Relaxed structures: Ta3MoGa2C2

Films of Ta3MoGa2C2 with (11-20) faces were cut to different thicknesses. Each has the bulk's composition, and bare surfaces. The in-plane lattice was held at the bulk's, and all atoms relaxed.

The (11-20) surface of Ta3MoGa2C2 (P3m1), 4.6 Å film, relaxed in r2SCAN:
24
Lattice="13.3085 0 0 0 5.3913 0 0 0 16.097" pbc="T T F"
Ta 4.451 2.736 6.543
C 5.477 4.517 6.53
C 12.147 4.549 6.471
Ta 6.604 0.843 6.574
Ga 2.147 1.249 6.606
Ga 8.892 2.438 6.633
Ta 13.203 2.79 6.625
Mo 11.004 0.749 6.706
Ta 4.221 0.019 8.048
C 5.494 1.774 8.048
C 12.083 1.756 8.048
Ga 2.212 3.581 8.048
Ta 6.746 3.569 8.048
Mo 10.939 3.559 8.048
Ga 8.839 5.323 8.048
Ta 0.122 5.372 8.048
Mo 11.004 0.749 9.391
Ta 6.604 0.843 9.523
Ga 2.147 1.249 9.491
Ga 8.892 2.438 9.464
Ta 13.203 2.79 9.472
Ta 4.451 2.736 9.554
C 5.477 4.517 9.567
C 12.147 4.549 9.626

The (11-20) surface of Ta3MoGa2C2 (P3m1), 4.6 Å film, relaxed in PBEsol:
24
Lattice="13.2687 0 0 0 5.3615 0 0 0 16.097" pbc="T T F"
C 5.486 4.483 6.535
C 12.08 4.501 6.481
Ta 6.603 0.843 6.577
Ga 2.142 1.182 6.623
Ga 8.871 2.451 6.624
Ta 4.426 2.724 6.565
Ta 13.181 2.768 6.65
Mo 10.955 0.747 6.694
Ta 4.243 0.027 8.048
C 5.504 1.777 8.048
C 12.007 1.762 8.048
Ga 2.203 3.592 8.048
Ta 6.739 3.554 8.048
Mo 10.898 3.557 8.048
Ga 8.815 5.316 8.048
Ta 0.074 5.355 8.048
Mo 10.955 0.747 9.403
Ta 13.181 2.768 9.447
Ta 6.603 0.843 9.519
Ga 2.142 1.182 9.474
Ga 8.871 2.451 9.473
Ta 4.426 2.724 9.532
C 5.486 4.483 9.562
C 12.08 4.501 9.616

The (11-20) surface of Ta3MoGa2C2 (P3m1), 6.2 Å film, relaxed in r2SCAN:
32
Lattice="13.3085 0 0 0 5.3913 0 0 0 17.6454" pbc="T T F"
C 12.112 4.527 6.443
Ta 6.594 0.844 6.528
Ta 4.47 2.723 6.542
Ta 13.116 2.749 6.55
C 5.528 4.485 6.524
Mo 11.069 0.827 6.622
Ga 8.902 2.384 6.696
Ga 2.141 1.23 6.864
Ga 2.15 3.711 7.78
Ga 8.891 5.332 7.887
Ta 6.773 3.57 8.046
C 5.543 1.777 8.083
C 12.07 1.798 8.089
Mo 10.913 3.606 8.082
Ta 4.298 5.389 8.068
Ta 13.307 5.371 8.053
Ta 6.773 0.874 9.599
Mo 10.913 0.91 9.564
Ta 4.298 2.693 9.578
Ta 13.307 2.675 9.593
C 5.543 4.472 9.563
C 12.07 4.493 9.556
Ga 8.891 2.636 9.759
Ga 2.15 1.015 9.865
Ga 2.141 3.925 10.782
Ga 8.902 5.079 10.949
Mo 11.069 3.522 11.024
Ta 4.47 0.027 11.103
Ta 13.116 0.053 11.096
C 5.528 1.79 11.121
Ta 6.594 3.54 11.117
C 12.112 1.831 11.203

The (11-20) surface of Ta3MoGa2C2 (P3m1), 6.2 Å film, relaxed in PBEsol:
32
Lattice="13.2687 0 0 0 5.3615 0 0 0 17.6454" pbc="T T F"
C 5.501 4.463 6.508
C 12.065 4.5 6.457
Ta 6.596 0.833 6.572
Ta 4.422 2.716 6.556
Ta 13.127 2.751 6.563
Mo 11.022 0.821 6.66
Ga 8.875 2.415 6.723
Ga 2.132 1.174 6.761
Ga 2.146 3.646 7.826
Ga 8.865 5.297 7.916
Ta 6.72 3.554 8.048
Ta 0.016 5.351 8.043
Ta 4.272 5.36 8.043
C 5.494 1.777 8.087
C 12.063 1.801 8.084
Mo 10.909 3.583 8.085
Ta 6.72 0.874 9.598
Mo 10.909 0.902 9.56
Ta 0.016 2.67 9.603
Ta 4.272 2.679 9.603
C 5.494 4.458 9.559
C 12.063 4.482 9.562
Ga 8.865 2.617 9.73
Ga 2.146 0.966 9.82
Ga 2.132 3.855 10.884
Ga 8.875 5.095 10.923
Mo 11.022 3.502 10.986
Ta 4.422 0.035 11.089
Ta 13.127 0.07 11.083
C 5.501 1.782 11.137
Ta 6.596 3.513 11.073
C 12.065 1.819 11.188

The (11-20) surface of Ta3MoGa2C2 (P3m1), 7.7 Å film, relaxed in r2SCAN:
40
Lattice="13.3085 0 0 0 5.3913 0 0 0 19.1939" pbc="T T F"
C 12.094 4.538 6.434
Ta 4.438 2.722 6.505
Ta 13.171 2.798 6.53
C 5.509 4.489 6.495
Ta 6.614 0.838 6.568
Ga 2.125 1.209 6.57
Ga 8.908 2.464 6.646
Mo 11.018 0.808 6.706
Ga 2.163 3.595 7.854
Ta 4.242 0.009 7.974
Ta 6.725 3.562 8.018
Ga 8.873 5.339 8.001
Ta 0.062 5.378 7.991
C 5.474 1.79 8.065
C 12.134 1.813 8.074
Mo 10.973 3.619 8.101
Ga 2.161 0.911 9.597
Ta 6.667 0.877 9.597
Mo 11.016 0.871 9.597
Ga 8.898 2.628 9.597
Ta 0.057 2.692 9.597
Ta 4.269 2.702 9.597
C 5.457 4.49 9.597
C 12.194 4.508 9.597
C 5.474 1.79 11.129
C 12.134 1.813 11.12
Mo 10.973 3.619 11.093
Ta 4.242 0.009 11.22
Ta 6.725 3.562 11.176
Ga 8.873 5.339 11.193
Ta 0.062 5.378 11.203
Ga 2.163 3.595 11.34
Mo 11.018 0.808 12.488
Ga 8.908 2.464 12.548
Ta 6.614 0.838 12.626
Ga 2.125 1.209 12.624
Ta 4.438 2.722 12.689
Ta 13.171 2.798 12.664
C 5.509 4.489 12.699
C 12.094 4.538 12.76

The (11-20) surface of Ta3MoGa2C2 (P3m1), 7.7 Å film, relaxed in PBEsol:
40
Lattice="13.2687 0 0 0 5.3615 0 0 0 19.1939" pbc="T T F"
Ta 4.4 2.721 6.54
C 5.492 4.466 6.494
C 12.049 4.507 6.457
Ta 6.628 0.815 6.594
Ga 2.124 1.169 6.603
Ta 13.15 2.781 6.554
Mo 10.97 0.803 6.723
Ga 8.881 2.478 6.66
Ga 2.152 3.583 7.872
Ta 4.245 0.003 7.993
Ta 6.701 3.547 8.028
Ga 8.848 5.309 8.006
Ta 0.049 5.356 8.008
C 5.468 1.775 8.061
C 12.084 1.809 8.075
Mo 10.94 3.601 8.107
Ga 2.156 0.896 9.597
Ta 6.656 0.874 9.597
Mo 10.978 0.871 9.597
Ga 8.87 2.627 9.597
Ta 0.05 2.679 9.597
Ta 4.266 2.679 9.597
C 5.451 4.462 9.597
C 12.144 4.483 9.597
C 5.468 1.775 11.133
C 12.084 1.809 11.119
Mo 10.94 3.601 11.087
Ta 4.245 0.003 11.201
Ta 6.701 3.547 11.166
Ga 8.848 5.309 11.188
Ta 0.049 5.356 11.186
Ga 2.152 3.583 11.322
Mo 10.97 0.803 12.471
Ga 8.881 2.478 12.534
Ta 6.628 0.815 12.599
Ga 2.124 1.169 12.591
Ta 13.15 2.781 12.64
Ta 4.4 2.721 12.654
C 5.492 4.466 12.7
C 12.049 4.507 12.737

The (11-20) surface of Ta3MoGa2C2 (P3m1), 7.7 Å film, relaxed in r2SCAN+SOC:
40
Lattice="13.3015 0 0 0 5.3915 0 0 0 19.1939" pbc="T T F"
C 12.091 4.537 6.43
Ta 4.431 2.727 6.511
Ta 13.167 2.797 6.534
C 5.507 4.49 6.492
Ta 6.617 0.836 6.571
Ga 2.126 1.209 6.583
Ga 8.901 2.462 6.649
Mo 11.011 0.804 6.704
Ga 2.161 3.601 7.856
Ta 4.244 0.007 7.978
Ta 6.722 3.566 8.019
Ga 8.868 5.339 8
Ta 0.058 5.378 7.993
C 5.474 1.791 8.063
C 12.124 1.812 8.073
Mo 10.965 3.619 8.098
Ga 2.159 0.907 9.597
Ta 6.666 0.878 9.597
Mo 11.005 0.872 9.597
Ga 8.892 2.634 9.597
Ta 0.054 2.69 9.597
Ta 4.268 2.7 9.597
C 5.457 4.49 9.597
C 12.184 4.506 9.597
C 5.474 1.791 11.13
C 12.124 1.812 11.121
Mo 10.965 3.619 11.096
Ta 4.244 0.007 11.216
Ta 6.722 3.566 11.175
Ga 8.868 5.339 11.194
Ta 0.058 5.378 11.2
Ga 2.161 3.601 11.338
Mo 11.011 0.804 12.49
Ga 8.901 2.462 12.545
Ta 6.617 0.836 12.623
Ga 2.126 1.209 12.611
Ta 4.431 2.727 12.683
Ta 13.167 2.797 12.659
C 5.507 4.49 12.702
C 12.091 4.537 12.764
